Computed properties of ZrTa5Si4 (P4/m)

This crystal was built from Nb3Si2 (P4/mbm) by replacing 83.3% of the Nb by Ta in an ordered pattern, then replacing Nb by Zr.

How was it computed?
r2SCAN: meta-GGA DFT (VASP), gave the structure
PET-OMat-S: machine-learned potential, relaxed for itself
optPBE-vdW: plane-wave DFT (VASP), relaxed for itself

Computing times, on virtual CPUs of a shared Intel Xeon server
Method | k-points | One run
r2SCAN (VASP) | 5×5×9 | 4.4 min on 1 CPU
optPBE-vdW (VASP) | 5×5×9 | 2.5 min on 1 CPU
PET-OMat-S | n/a | under 1 s on 1 CPU
One run is the wall time to compute the 10-atom cell from scratch, at fixed geometry with those k-points, plus any analysis of its bands, orbitals and charges, which differs between methods.

optPBE-vdW is a nonlocal van der Waals functional whose exchange was fitted to molecular dimers. The density of states is a broadened average over interpolated bands, and can be 20% or more from the value at the Fermi level itself.

Where are the atoms?
data_ZrTa5Si4
_symmetry_space_group_name_H-M 'P4/m'
_symmetry_Int_Tables_number 83
_cell_length_a 6.787
_cell_length_b 6.787
_cell_length_c 3.487
_cell_angle_alpha 90
_cell_angle_beta 90
_cell_angle_gamma 90
loop_
_atom_site_label
_atom_site_fract_x
_atom_site_fract_y
_atom_site_fract_z
Si1 0.1279 0.3754 0
Zr1 0 0 0
Ta1 0.5 0.5 0
Ta2 0.3329 0.174 0.5

What does the calculation predict?
Property | r2SCAN | PET-OMat-S | optPBE-vdW
Formation energy (eV/atom) | −0.628 | −0.609 | n/a
Volume per atom (Å³) | 16.06 | 16.27 | 16.42
Bulk modulus (GPa) | n/a | 192 | n/a
Density of states at E_F (states/eV per atom) | 0.48 | n/a | 0.53

It has no band gap in r2SCAN, and the states at the Fermi level are mainly Ta d.

What is known of its stability?
At 0 K, PET-OMat-S finds no imaginary vibration in a supercell of 20 atoms.